Relaxed structures: Ta2RhCo

In Ta2RhCo, every Co atom was replaced by Cu, Ru or Pd. Each began in the structure of Ta2RhCo, and the atoms and the lattice relaxed within its symmetry.

Ta2RhCo (P4/mmm), relaxed in SOGGA11 (VASP):
{"group": "P4/mmm", "cell": {"a": 2.858, "c": 7.474}, "sites": [["Co", "1c", 0.5, 0.5, 0], ["Rh", "1d", 0.5, 0.5, 0.5], ["Ta", "2g", 0, 0, 0.2405]]}

Ta2RhCo (P4/mmm), relaxed in LDA (Quantum ESPRESSO):
{"group": "P4/mmm", "cell": {"a": 2.783, "c": 7.313}, "sites": [["Co", "1c", 0.5, 0.5, 0], ["Rh", "1d", 0.5, 0.5, 0.5], ["Ta", "2g", 0, 0, 0.2361]]}

Ta2RhCo (P4/mmm), relaxed in r2SCAN (our DFT code):
{"group": "P4/mmm", "cell": {"a": 2.824, "c": 7.39}, "sites": [["Co", "1c", 0.5, 0.5, 0], ["Rh", "1d", 0.5, 0.5, 0.5], ["Ta", "2g", 0, 0, 0.2374]]}

Ta2RhCo (P4/mmm), relaxed in HSE06 (our DFT code):
{"group": "P4/mmm", "cell": {"a": 2.808, "c": 7.422}, "sites": [["Co", "1c", 0.5, 0.5, 0], ["Rh", "1d", 0.5, 0.5, 0.5], ["Ta", "2g", 0, 0, 0.238]]}

Ta2RhCu (P4/mmm), relaxed in LDA (Quantum ESPRESSO):
{"group": "P4/mmm", "cell": {"a": 2.788, "c": 7.524}, "sites": [["Cu", "1c", 0.5, 0.5, 0], ["Rh", "1d", 0.5, 0.5, 0.5], ["Ta", "2g", 0, 0, 0.2476]]}

Ta2RhCu (P4/mmm), relaxed in r2SCAN (our DFT code):
{"group": "P4/mmm", "cell": {"a": 2.834, "c": 7.591}, "sites": [["Cu", "1c", 0.5, 0.5, 0], ["Rh", "1d", 0.5, 0.5, 0.5], ["Ta", "2g", 0, 0, 0.2479]]}

Ta2RhCu (P4/mmm), relaxed in HSE06 (our DFT code):
{"group": "P4/mmm", "cell": {"a": 2.823, "c": 7.676}, "sites": [["Cu", "1c", 0.5, 0.5, 0], ["Rh", "1d", 0.5, 0.5, 0.5], ["Ta", "2g", 0, 0, 0.2511]]}

Ta2RhRu (P4/mmm), relaxed in LDA (Quantum ESPRESSO):
{"group": "P4/mmm", "cell": {"a": 2.906, "c": 7.193}, "sites": [["Rh", "1d", 0.5, 0.5, 0.5], ["Ru", "1c", 0.5, 0.5, 0], ["Ta", "2g", 0, 0, 0.2428]]}

Ta2RhRu (P4/mmm), relaxed in r2SCAN (our DFT code):
{"group": "P4/mmm", "cell": {"a": 2.951, "c": 7.241}, "sites": [["Rh", "1d", 0.5, 0.5, 0.5], ["Ru", "1c", 0.5, 0.5, 0], ["Ta", "2g", 0, 0, 0.2424]]}

Ta2RhRu (P4/mmm), relaxed in HSE06 (our DFT code):
{"group": "P4/mmm", "cell": {"a": 2.955, "c": 7.184}, "sites": [["Rh", "1d", 0.5, 0.5, 0.5], ["Ru", "1c", 0.5, 0.5, 0], ["Ta", "2g", 0, 0, 0.2414]]}

Ta2RhPd (P4/mmm), relaxed in SOGGA11 (VASP):
{"group": "P4/mmm", "cell": {"a": 2.845, "c": 8.007}, "sites": [["Pd", "1c", 0.5, 0.5, 0], ["Rh", "1d", 0.5, 0.5, 0.5], ["Ta", "2g", 0, 0, 0.2589]]}

Ta2RhPd (P4/mmm), relaxed in LDA (Quantum ESPRESSO):
{"group": "P4/mmm", "cell": {"a": 2.785, "c": 7.858}, "sites": [["Pd", "1c", 0.5, 0.5, 0], ["Rh", "1d", 0.5, 0.5, 0.5], ["Ta", "2g", 0, 0, 0.2574]]}

Ta2RhPd (P4/mmm), relaxed in r2SCAN (our DFT code):
{"group": "P4/mmm", "cell": {"a": 2.82, "c": 7.967}, "sites": [["Pd", "1c", 0.5, 0.5, 0], ["Rh", "1d", 0.5, 0.5, 0.5], ["Ta", "2g", 0, 0, 0.2581]]}

Ta2RhPd (P4/mmm), relaxed in HSE06 (our DFT code):
{"group": "P4/mmm", "cell": {"a": 2.809, "c": 7.988}, "sites": [["Pd", "1c", 0.5, 0.5, 0], ["Rh", "1d", 0.5, 0.5, 0.5], ["Ta", "2g", 0, 0, 0.2588]]}

Ta2RhRu (P4/mmm), held on the lattice of Ta2RhCo, relaxed in PBEsol (our DFT code):
{"group": "P4/mmm", "cell": {"a": 2.808, "c": 7.363}, "sites": [["Rh", "1d", 0.5, 0.5, 0.5], ["Ru", "1c", 0.5, 0.5, 0], ["Ta", "2g", 0, 0, 0.2451]]}

Ta2RhRu (P4/mmm), held on the lattice of Ta2RhCo, relaxed in LDA (Quantum ESPRESSO):
{"group": "P4/mmm", "cell": {"a": 2.783, "c": 7.313}, "sites": [["Rh", "1d", 0.5, 0.5, 0.5], ["Ru", "1c", 0.5, 0.5, 0], ["Ta", "2g", 0, 0, 0.2456]]}

Ta2RhRu (P4/mmm), held on the lattice of Ta2RhCo, relaxed in r2SCAN (our DFT code):
{"group": "P4/mmm", "cell": {"a": 2.824, "c": 7.39}, "sites": [["Rh", "1d", 0.5, 0.5, 0.5], ["Ru", "1c", 0.5, 0.5, 0], ["Ta", "2g", 0, 0, 0.2442]]}

Ta2RhRu (P4/mmm), held on the lattice of Ta2RhCo, relaxed in HSE06 (our DFT code):
{"group": "P4/mmm", "cell": {"a": 2.808, "c": 7.418}, "sites": [["Rh", "1d", 0.5, 0.5, 0.5], ["Ru", "1c", 0.5, 0.5, 0], ["Ta", "2g", 0, 0, 0.2421]]}
